Crystal record: HgZnSiS4 (I-4)

This crystal was built from HgZnSiSe4 (I-4; itself made from ZnAl2Se4 by substitution) by replacing Se by S.

Structure relaxed by PBE in our DFT code. Also run on that structure: the hybrid HSE06 (VASP) and MS2 (VASP). Relaxed separately: the machine-learned potential PET-OMAD-S.

Computing times, on virtual CPUs of a shared Intel Xeon (Granite Rapids) server
Method | k-points | One run
PBE (our DFT code) | 6×6×6 | 45 s on 1 CPU
MS2 (VASP) | 6×6×6 | not given
HSE06 (VASP) | 3×3×3 | not given
PET-OMAD-S | n/a | under 1 s on 1 CPU
One run is the wall time to compute the 7-atom cell from scratch, at fixed geometry with those k-points, plus any analysis of its bands, orbitals and charges, which differs between methods.

The HSE06 k-mesh misses a band edge, which was reached by a step of 0.30 eV along the PBE bands. Spin-orbit coupling is left out of the properties listed below, though the crystal holds Hg. The formation energy's elemental references include the S8 molecule.

The crystal is tetragonal (I-4). Its primitive cell in POSCAR format:
HgZnSiS4
1.0
-2.8845 -2.8845 4.9188
2.8845 2.8845 4.9188
-2.8845 2.8845 -4.9188
Si Zn S Hg
1 1 4 1
Direct
0.75 0.25 0.5
0 0 0
0.3971 0.3524 0.4674
0.6476 0.115 0.0446
0.0703 0.6029 0.9554
0.885 0.9297 0.5326
0.5 0.5 0

Zn has 4 S at 2.37 Å; Si has 4 S at 2.15 Å; Hg has 4 S at 2.58 Å.

Property | Method and value
Band gap (eV) | PBE gives 1.67, HSE06 gives 2.80, MS2 gives 2.04
Formation energy (eV/atom) | PBE gives −0.556, PET-OMAD-S gives −0.586
Volume per atom (Å³) | PBE gives 23.39, PET-OMAD-S gives 22.00
Mean static permittivity | PBE gives 12.4
Bulk modulus (GPa) | PBE gives 38, PET-OMAD-S gives 39
Harmonic-mean electron mass (m_e) | PBE gives 0.231, MS2 gives 0.249

In PBE the gap is indirect; the valence edge is mainly S p; the conduction edge is mainly Hg s, S p and S s.

At 0 K, PBE finds no imaginary vibration at the zone centre.